TiSTe (I212121)

TiSTe was derived from SnSTe (I212121; itself made from SnS2 by substitution) by replacing Sn by Ti.

Method
Structure relaxed by r2SCAN in the program VASP. Also run on that structure: the hybrid HSE06 (VASP). Relaxed separately: PBEsol (GPAW) and the machine-learned potential MACE-MPA-0.

Computing times, on virtual CPUs of a shared Intel Xeon server
Method | k-points | One run
r2SCAN (VASP) | 8×8×8 | not given
PBEsol (GPAW) | 8×8×8 | 3.2 min on 4 CPUs
HSE06 (VASP) | 4×4×4 | not given
r2SCANh (VASP) | 3×3×3 | not given
MACE-MPA-0 | n/a | under 1 s on 1 CPU
PBEsol+DMFT (w2dynamics) | 6×6×6 | not given
One run is the wall time to compute the 6-atom cell from scratch, at fixed geometry with those k-points, plus any analysis of its bands, orbitals and charges, which differs between methods. Semilocal runs correct the energies, forces and stresses of r2SCANh (VASP) for a coarse k-mesh, and a single run's time leaves them out. DMFT's k-points and times are for primitive cells, which can have fewer atoms, and one run covers its bands and all the iterations of its loop.

Spin-orbit coupling is left out of the properties listed below, though the crystal holds Te. The formation energy's elemental references include the S8 molecule.

Structure
The crystal is orthorhombic (I212121). Its primitive cell in POSCAR format:
TiSTe
1.0
-2.9302 3.0604 5.3514
2.9302 -3.0604 5.3514
2.9302 3.0604 -5.3514
S Ti Te
2 2 2
Direct
0.5405 0.25 0.7905
0.9595 0.75 0.7095
0.8599 0.6099 0.25
0.6401 0.8901 0.75
0.25 0.4936 0.2436
0.75 0.0064 0.2564

Ti has 2 S at 2.27 and 2 Te at 2.62 Å.

Properties
Band gap (eV): r2SCAN gives 0.64, HSE06 gives 1.00, PBEsol gives 0.25
Formation energy (eV/atom): r2SCAN gives −0.883, PBEsol gives −0.663, MACE-MPA-0 gives −0.745
Volume per atom (Å³): r2SCAN gives 31.99, PBEsol gives 28.27, MACE-MPA-0 gives 32.23
Bulk modulus (GPa): MACE-MPA-0 gives 14
Harmonic-mean electron mass (m_e): r2SCAN gives 1.170
Harmonic-mean hole mass (m_e): r2SCAN gives 0.62

In r2SCAN the gap is indirect; the valence edge is mainly Te p; the conduction edge is mainly Ti d. Dynamical mean-field theory (PBEsol+DMFT in w2dynamics; U = 3.7 eV and J = 0.57 eV on Ti d; a static U of 3 eV on S p and 2 eV on Te p) describes the paramagnet at 600 K. Such results depend on U and J, and a gap is typically 0.6 eV off. The paramagnet is an insulator, whose states are 20% Ti d just below the gap and 87% just above. It has a gap of about 0.6 eV and no large unscreened d moment.

Stability
At 0 K, MACE-MPA-0 finds no imaginary vibration in a supercell of 48 atoms.